Computed properties of LiScSeS (P3m1)

This crystal was built from LiAlS2 (P3m1; itself made from ZnTe by substitution) by replacing Al by Sc, then making a 2 + 2 superlattice of S and Se (0001) planes.

How was it computed?
GPAW relaxed the cell in PBEsol, with GPAW's PBE PAW data sets, plane waves to 450 eV, Gaussian smearing of 0.02 eV. That geometry also served for the hybrid HSE06 (VASP). A copy was also relaxed with the machine-learned potential PET-MAD-S 1.6.

Computing times, on virtual CPUs of a shared server
Method | k-points | One run
PBEsol (GPAW) | 7×7×3 | 81 s on 2 CPUs
TPSS (VASP) | 7×7×3 | not given
HSE06 (VASP) | 4×4×2 | not given
PET-MAD-S 1.6 | n/a | under 1 s on 1 CPU
One run is the wall time to compute the 8-atom cell from scratch, at fixed geometry with those k-points, plus any analysis of its bands, orbitals and charges, which differs between methods.

The HSE06 k-mesh misses a band edge, which was reached by a step of 0.47 eV along the PBEsol bands. The formation energy's elemental references include the S8 molecule.

What does the calculation predict?
Method | Band gap (eV) | Formation energy (eV/atom) | Volume per atom (Å³) | Bulk modulus (GPa)
PBEsol | 0.78 | −1.519 | 22.03 | n/a
HSE06 | 1.76 | n/a | n/a | n/a
PET-MAD-S 1.6 | n/a | −1.749 | 22.53 | 55

In PBEsol the gap is nearly direct in this ordered cell; the valence edge is mainly Se p and S p; the conduction edge is mainly Sc d.

What is known of its stability?
At 0 K, PET-MAD-S 1.6 finds no imaginary vibration in a supercell of 32 atoms.

Where are the atoms?
The crystal is trigonal (P3m1). Its primitive cell in fractional coordinates:
a, b, c = 4.458, 4.458, 10.243 Å; α, β, γ = 90°, 90°, 120°
Li 0.6667 0.3333 0.2075
Li 0.6667 0.3333 0.7253
Sc 0.3333 0.6667 0.4788
Sc 0.3333 0.6667 0.9642
Se 0.3333 0.6667 0.2183
Se 0.6667 0.3333 0.47
S 0.3333 0.6667 0.7211
S 0.6667 0.3333 0.9648